MgZn2Sn3O6 (P4mm)

MgZn2Sn3O6 was derived from MgCd2Sn3O6 (P4mm; itself made from SnO by substitution) by replacing Cd by Zn.

How was it computed?
Structure relaxed by rev-vdW-DF2 in the program VASP.

Computing times, on virtual CPUs of a shared server
Method | k-points | One run
rev-vdW-DF2 (VASP) | 7×7×3 | 3 min on 2 CPUs
One run is the wall time to compute the 12-atom cell from scratch, at fixed geometry with those k-points, plus any analysis of its bands, orbitals and charges, which differs between methods.

An atom moved by 1.4 Å as the cell relaxed, so its bonds may not be those that it was built with. A machine-learned potential finds that this structure, once disturbed, distorts and gains at least 33 meV per atom. The density of states is a broadened average over interpolated bands, and can be 20% or more from the value at the Fermi level itself.

What does the calculation predict?
Formation energy (eV/atom): rev-vdW-DF2 gives −1.510
Volume per atom (Å³): rev-vdW-DF2 gives 17.36
Density of states within 0.4 eV of E_F (states/eV per atom): rev-vdW-DF2 gives 0.09

It has no band gap in rev-vdW-DF2.

Where are the atoms?
Tetragonal, P4mm (No. 99), with a = 3.925 Å, c = 13.517 Å
O 2c (0, 1/2, 0.0052), 2c (0, 1/2, 0.3293), 2c (0, 1/2, 0.6559)
Mg 1b (1/2, 1/2, 0.9746)
Zn 1b (1/2, 1/2, 0.3570), 1a (0, 0, 0.2932)
Sn 1a (0, 0, 0.0850), 1b (1/2, 1/2, 0.5703), 1a (0, 0, 0.7390)